Computed properties of LiMnSnO4 (Pmc21)

The starting structure is that of LiFeSnO4 (Pmc2_1), with Fe replaced by Mn.

Method
The geometry is from PBEsol (VASP, 520 eV cutoff) under symmetry constraints. Single-point runs followed with rSCAN (VASP). Values from the machine-learned potential PET-OMat-S follow a separate relaxation.

Computing times, on virtual CPUs of a shared server
Method | k-points | One run
PBEsol (VASP) | 9×5×3 | 2.5 min on 12 CPUs
rSCAN (VASP) | 9×5×3 | 11 min on 4 CPUs
PET-OMat-S | n/a | under 1 s on 1 CPU
One run is the wall time to compute the 14-atom cell from scratch, at fixed geometry with those k-points, plus any analysis of its bands, orbitals and charges, which differs between methods.

The formation energy's elemental references include antiferromagnetic fcc Mn. The spins were started parallel, and another order may lie lower.

Structure
{"space_group": "Pmc21 (No. 26)", "abc_angstrom": [3.007, 5.413, 9.605], "angles": [90, 90, 90], "sites": [["Li", "2b", 0.5, 0.2038, 0.959], ["O", "2a", 0, 0.0618, 0.4635], ["O", "2a", 0, 0.3564, 0.2545], ["O", "2b", 0.5, 0.5276, 0.0197], ["O", "2b", 0.5, 0.1518, 0.7477], ["Mn", "2b", 0.5, 0.214, 0.3481], ["Sn", "2a", 0, 0.6826, 0.1364]]}

Sn has 6 O at 2.05 to 2.16 Å.

Properties
Property | Method and value
Band gap (eV) | PBEsol gives 0.24, rSCAN gives 0.62
Formation energy (eV/atom) | PBEsol gives −1.786
Spin moment per atom (μB) | PBEsol gives 0.57, rSCAN gives 0.57
Volume per atom (Å³) | PBEsol gives 11.17, PET-OMat-S gives 11.69
Bulk modulus (GPa) | PET-OMat-S gives 100

The PBEsol gap is so narrow that the bands may be crossed or inverted.

Stability
At 0 K, PET-OMat-S finds no imaginary vibration in a supercell of 56 atoms.